Relaxed structures: TiPt2PdSi4

The amount of Sb in TiPt2PdSi4 was varied, by putting it in place of one Si atom (site 1 of 4) in cells of 32, 16 and 8 atoms. In each cell the atoms and the lattice relaxed.

Sb substituting for Si (site 1 of 4) in TiPt2PdSi4 (Pm), 6.25% Sb, relaxed in r2SCAN (VASP):
32
Lattice="-5.5631 0 -6.2308 5.623 0 -6.2695 5.5931 -7.1195 -0.0194" pbc="T T T"
Ti 2.795 -5.337 -10.605
Ti 2.771 -1.894 -10.567
Si 1.006 0 -9.876
Si 0.924 -3.547 -9.75
Si 4.635 -5.353 -8.896
Si -0.958 -1.767 -8.877
Si 4.625 -1.802 -8.858
Pt 2.854 -3.586 -8.263
Pt -2.773 0 -8.309
Pt 2.897 0 -8.285
Pd 0.178 0 -7.586
Pd 5.663 -3.591 -7.449
Pd 0.07 -3.528 -7.43
Si 7.56 -5.339 -6.758
Si 1.846 -5.291 -6.742
Si 1.967 -1.781 -6.739
Si -1.808 -3.596 -5.869
Si 3.785 -3.524 -5.888
Si 3.791 0 -5.887
Sb -1.755 0 -5.811
Pt 0.019 -5.329 -4.951
Pt 5.612 -1.79 -4.97
Pt 5.693 -5.287 -4.927
Pt 0.1 -1.832 -4.907
Ti 2.765 -1.782 -4.355
Ti 2.741 -5.226 -4.317
Si 0.903 0 -3.551
Si 0.894 -3.573 -3.499
Si 4.595 -5.317 -2.608
Pt 2.824 -3.533 -2.013
Pd 0.046 0 -1.203
Si 1.816 -1.828 -0.492

Sb substituting for Si (site 1 of 4) in TiPt2PdSi4 (Pm), 6.25% Sb, relaxed in LDA (VASP):
32
Lattice="-5.5377 0 -6.1514 5.5602 0 -6.1565 5.5489 -7.0538 -0.0025" pbc="T T T"
Ti 2.727 -5.284 -10.416
Ti 2.709 -1.871 -10.368
Si 0.986 0 -9.744
Si 0.908 -3.511 -9.629
Si 4.571 -5.312 -8.736
Si 4.57 -1.792 -8.7
Si -0.978 -1.741 -8.733
Pt -2.773 0 -8.196
Pt 2.863 0 -8.156
Pt 2.822 -3.564 -8.132
Pd 0.167 0 -7.439
Pd 5.61 -3.566 -7.309
Pd 0.061 -3.488 -7.306
Si 7.47 -5.289 -6.636
Si 1.799 -5.246 -6.632
Si 1.921 -1.765 -6.634
Si -1.804 -3.554 -5.757
Si 3.745 -3.499 -5.76
Si 3.752 0 -5.759
Sb -1.776 0 -5.708
Pt -0.021 -5.285 -4.898
Pt 5.61 -5.232 -4.87
Pt 0.061 -1.822 -4.867
Pt 5.528 -1.768 -4.9
Ti 2.716 -1.77 -4.262
Ti 2.698 -5.183 -4.214
Si 0.896 -3.543 -3.475
Si 0.902 0 -3.54
Si 4.559 -5.262 -2.546
Pt 2.811 -3.49 -1.978
Pd 0.053 0 -1.179
Si 1.788 -1.808 -0.478

Sb substituting for Si (site 1 of 4) in TiPt2PdSi4 (Pm), 12.5% Sb, relaxed in r2SCAN (VASP):
16
Lattice="-5.6289 3.5943 0.0075 5.6289 3.5943 -0.0075 0.017 -3.5943 -6.2836" pbc="T T T"
Si 3.805 0 -5.918
Sb -1.778 0 -5.833
Pt 0.067 -1.864 -4.93
Pt 0.067 1.864 -4.93
Ti 2.749 1.673 -4.331
Ti -2.88 1.922 -4.324
Si 0.87 0 -3.576
Si 1.007 3.594 -3.575
Si -1.02 1.816 -2.625
Si 4.609 1.778 -2.632
Pt -2.855 3.594 -2.028
Pt 2.888 3.594 -2.039
Pd 0.138 3.594 -1.326
Pd 0.021 0 -1.221
Si 1.854 1.846 -0.498
Si 1.854 5.343 -0.498

Sb substituting for Si (site 1 of 4) in TiPt2PdSi4 (Pm), 12.5% Sb, relaxed in LDA (VASP):
16
Lattice="-5.5854 3.5583 -0.0111 5.5854 3.5583 0.0111 -0.0038 -3.5583 -6.182" pbc="T T T"
Si 3.765 0 -5.787
Sb -1.798 0 -5.722
Pt 0.027 -1.86 -4.882
Pt 0.027 1.86 -4.882
Ti 2.703 1.649 -4.23
Ti -2.883 1.91 -4.241
Si 0.855 0 -3.56
Si 1.009 3.558 -3.532
Si 4.569 1.748 -2.565
Si -1.016 1.811 -2.576
Pt -2.837 3.558 -2.01
Pt 2.879 3.558 -2.004
Pd 0.148 3.558 -1.273
Pd 0.03 0 -1.199
Si 1.831 1.826 -0.485
Si 1.831 5.291 -0.485

Sb substituting for Si (site 1 of 4) in TiPt2PdSi4 (Pm), 25% Sb, relaxed in r2SCAN (VASP):
8
Lattice="0 -3.6936 0 -5.6335 0 0.002 0.0114 0 -6.4148" pbc="T T T"
Sb -1.746 0 -5.959
Pt -5.544 -1.847 -4.926
Ti -2.915 -1.847 -4.389
Si -4.646 0 -3.66
Si -1.072 -1.847 -2.673
Pt -2.793 0 -2.084
Pd -5.527 0 -1.414
Si -3.88 -1.847 -0.545

Sb substituting for Si (site 1 of 4) in TiPt2PdSi4 (Pm), 25% Sb, relaxed in LDA (VASP):
8
Lattice="0 -3.645 0 -5.6248 0 -0.0204 -0.0141 0 -6.257" pbc="T T T"
Sb -1.796 0 -5.796
Pt -5.559 -1.822 -4.901
Ti -2.938 -1.822 -4.25
Si -4.662 0 -3.617
Si -1.056 -1.822 -2.605
Pt -2.795 0 -2.047
Pd -5.51 0 -1.356
Si -3.864 -1.822 -0.559
